Relaxed structures: Y2ZrN3

In Y2ZrN3, every Y atom was replaced by La or Lu. Each began in the structure of Y2ZrN3, and the atoms and the lattice relaxed within its symmetry.

Y2ZrN3 (P-3m1), relaxed in BLYP (VASP):
{"group": "P-3m1", "cell": {"a": 3.411, "c": 8.421}, "sites": [["N", "1b", 0, 0, 0.5], ["N", "2d", "1/3", "2/3", 0.8483], ["Y", "2d", "1/3", "2/3", 0.3307], ["Zr", "1a", 0, 0, 0]]}

Y2ZrN3 (P-3m1), relaxed in r2SCAN+SOC (our DFT code):
{"group": "P-3m1", "cell": {"a": 3.366, "c": 8.319}, "sites": [["N", "1b", 0, 0, 0.5], ["N", "2d", "1/3", "2/3", 0.8487], ["Y", "2d", "1/3", "2/3", 0.3305], ["Zr", "1a", 0, 0, 0]]}

Y2ZrN3 (P-3m1), relaxed in HSE06 (our DFT code):
{"group": "P-3m1", "cell": {"a": 3.352, "c": 8.294}, "sites": [["N", "1b", 0, 0, 0.5], ["N", "2d", "1/3", "2/3", 0.8487], ["Y", "2d", "1/3", "2/3", 0.3303], ["Zr", "1a", 0, 0, 0]]}

La2ZrN3 (P-3m1), relaxed in PBEsol (our DFT code):
{"group": "P-3m1", "cell": {"a": 3.456, "c": 8.941}, "sites": [["La", "2d", "1/3", "2/3", 0.326], ["N", "1b", 0, 0, 0.5], ["N", "2d", "1/3", "2/3", 0.868], ["Zr", "1a", 0, 0, 0]]}

La2ZrN3 (P-3m1), relaxed in BLYP (VASP):
{"group": "P-3m1", "cell": {"a": 3.555, "c": 9.062}, "sites": [["La", "2d", "1/3", "2/3", 0.3257], ["N", "1b", 0, 0, 0.5], ["N", "2d", "1/3", "2/3", 0.8666], ["Zr", "1a", 0, 0, 0]]}

La2ZrN3 (P-3m1), relaxed in r2SCAN+SOC (our DFT code):
{"group": "P-3m1", "cell": {"a": 3.491, "c": 9.004}, "sites": [["La", "2d", "1/3", "2/3", 0.3265], ["N", "1b", 0, 0, 0.5], ["N", "2d", "1/3", "2/3", 0.8683], ["Zr", "1a", 0, 0, 0]]}

La2ZrN3 (P-3m1), relaxed in mBEEF (VASP):
{"group": "P-3m1", "cell": {"a": 3.477, "c": 8.951}, "sites": [["La", "2d", "1/3", "2/3", 0.3269], ["N", "1b", 0, 0, 0.5], ["N", "2d", "1/3", "2/3", 0.8674], ["Zr", "1a", 0, 0, 0]]}

La2ZrN3 (P-3m1), relaxed in HSE06 (our DFT code):
{"group": "P-3m1", "cell": {"a": 3.477, "c": 8.967}, "sites": [["La", "2d", "1/3", "2/3", 0.3272], ["N", "1b", 0, 0, 0.5], ["N", "2d", "1/3", "2/3", 0.8685], ["Zr", "1a", 0, 0, 0]]}

Lu2ZrN3 (P-3m1), relaxed in PBEsol (our DFT code):
{"group": "P-3m1", "cell": {"a": 3.277, "c": 8.058}, "sites": [["Lu", "2d", "1/3", "2/3", 0.3325], ["N", "1b", 0, 0, 0.5], ["N", "2d", "1/3", "2/3", 0.8411], ["Zr", "1a", 0, 0, 0]]}

Lu2ZrN3 (P-3m1), relaxed in BLYP (VASP):
{"group": "P-3m1", "cell": {"a": 3.356, "c": 8.256}, "sites": [["Lu", "2d", "1/3", "2/3", 0.3322], ["N", "1b", 0, 0, 0.5], ["N", "2d", "1/3", "2/3", 0.8419], ["Zr", "1a", 0, 0, 0]]}

Lu2ZrN3 (P-3m1), relaxed in r2SCAN+SOC (our DFT code):
{"group": "P-3m1", "cell": {"a": 3.298, "c": 8.111}, "sites": [["Lu", "2d", "1/3", "2/3", 0.3326], ["N", "1b", 0, 0, 0.5], ["N", "2d", "1/3", "2/3", 0.8406], ["Zr", "1a", 0, 0, 0]]}

Lu2ZrN3 (P-3m1), relaxed in mBEEF (VASP):
{"group": "P-3m1", "cell": {"a": 3.312, "c": 8.113}, "sites": [["Lu", "2d", "1/3", "2/3", 0.33], ["N", "1b", 0, 0, 0.5], ["N", "2d", "1/3", "2/3", 0.8427], ["Zr", "1a", 0, 0, 0]]}

Lu2ZrN3 (P-3m1), relaxed in HSE06 (our DFT code):
{"group": "P-3m1", "cell": {"a": 3.3, "c": 8.134}, "sites": [["Lu", "2d", "1/3", "2/3", 0.3318], ["N", "1b", 0, 0, 0.5], ["N", "2d", "1/3", "2/3", 0.8424], ["Zr", "1a", 0, 0, 0]]}

Lu2ZrN3 (P-3m1), held on the lattice of Y2ZrN3, relaxed in r2SCAN (our DFT code):
{"group": "P-3m1", "cell": {"a": 3.367, "c": 8.319}, "sites": [["Lu", "2d", "1/3", "2/3", 0.3323], ["N", "1b", 0, 0, 0.5], ["N", "2d", "1/3", "2/3", 0.8415], ["Zr", "1a", 0, 0, 0]]}

Lu2ZrN3 (P-3m1), held on the lattice of Y2ZrN3, relaxed in PBEsol (our DFT code):
{"group": "P-3m1", "cell": {"a": 3.34, "c": 8.256}, "sites": [["Lu", "2d", "1/3", "2/3", 0.3323], ["N", "1b", 0, 0, 0.5], ["N", "2d", "1/3", "2/3", 0.842], ["Zr", "1a", 0, 0, 0]]}

Lu2ZrN3 (P-3m1), held on the lattice of Y2ZrN3, relaxed in BLYP (VASP):
{"group": "P-3m1", "cell": {"a": 3.411, "c": 8.42}, "sites": [["Lu", "2d", "1/3", "2/3", 0.3321], ["N", "1b", 0, 0, 0.5], ["N", "2d", "1/3", "2/3", 0.8424], ["Zr", "1a", 0, 0, 0]]}

Lu2ZrN3 (P-3m1), held on the lattice of Y2ZrN3, relaxed in r2SCAN+SOC (our DFT code):
{"group": "P-3m1", "cell": {"a": 3.366, "c": 8.319}, "sites": [["Lu", "2d", "1/3", "2/3", 0.3324], ["N", "1b", 0, 0, 0.5], ["N", "2d", "1/3", "2/3", 0.8413], ["Zr", "1a", 0, 0, 0]]}

Lu2ZrN3 (P-3m1), held on the lattice of Y2ZrN3, relaxed in mBEEF (VASP):
{"group": "P-3m1", "cell": {"a": 3.364, "c": 8.31}, "sites": [["Lu", "2d", "1/3", "2/3", 0.3326], ["N", "1b", 0, 0, 0.5], ["N", "2d", "1/3", "2/3", 0.8418], ["Zr", "1a", 0, 0, 0]]}

Lu2ZrN3 (P-3m1), held on the lattice of Y2ZrN3, relaxed in HSE06 (our DFT code):
{"group": "P-3m1", "cell": {"a": 3.352, "c": 8.294}, "sites": [["Lu", "2d", "1/3", "2/3", 0.3317], ["N", "1b", 0, 0, 0.5], ["N", "2d", "1/3", "2/3", 0.843], ["Zr", "1a", 0, 0, 0]]}
